Crystal record: CuNb2MoCo8 (P-4m2)

This crystal was built from TiNb2MoCo8 (P-4m2; itself made from NbCo2 by substitution) by replacing Ti by Cu.

How was it computed?
Structure relaxed by PBE in the program Quantum ESPRESSO. Also run on that structure: rev-vdW-DF2 (VASP). Relaxed separately: the machine-learned potential MACE-MPA-0.

Computing times, on virtual CPUs of a shared server
Method | k-points | One run
PBE (Quantum ESPRESSO) | 6×6×5 | 4.2 min on 16 CPUs
rev-vdW-DF2 (VASP) | 6×6×5 | not given
MACE-MPA-0 | n/a | under 1 s on 1 CPU
One run is the wall time to compute the 12-atom cell from scratch, at fixed geometry with those k-points, plus any analysis of its bands, orbitals and charges, which differs between methods.

The spins were started parallel, and another order may lie lower.

Where are the atoms?
The crystal is tetragonal (P-4m2). Its primitive cell in extended XYZ format, in Å:
12
Lattice="0 0 4.7123 -4.7123 0 0 0 -6.679 0" pbc="T T T"
Cu 0 0 0
Co -1.177 -4.182 0
Co -3.535 -4.182 0
Co 0 -2.497 1.177
Co 0 -2.497 3.535
Co -3.546 -0.836 2.356
Co -1.166 -0.836 2.356
Co -2.356 -5.843 3.546
Co -2.356 -5.843 1.166
Nb -2.356 -1.637 0
Nb 0 -5.042 2.356
Mo -2.356 -3.34 2.356

What does the calculation predict?
Property | PBE | MACE-MPA-0 | rev-vdW-DF2
Formation energy (eV/atom) | −0.025 | −0.040 | n/a
Spin moment per atom (μB) | 0.78 | n/a | 0.48
Volume per atom (Å³) | 12.36 | 12.29 | n/a
Bulk modulus (GPa) | n/a | 205 | n/a

It has no band gap in PBE, and the states at the Fermi level are mainly Co d. In VASP, PBE gives a spin moment per atom of 0.59 μB. Local-orbital PBE in the program CP2K has no result, as it failed a test of convergence.

What is known of its stability?
At 0 K, MACE-MPA-0 finds no imaginary vibration in a supercell of 48 atoms.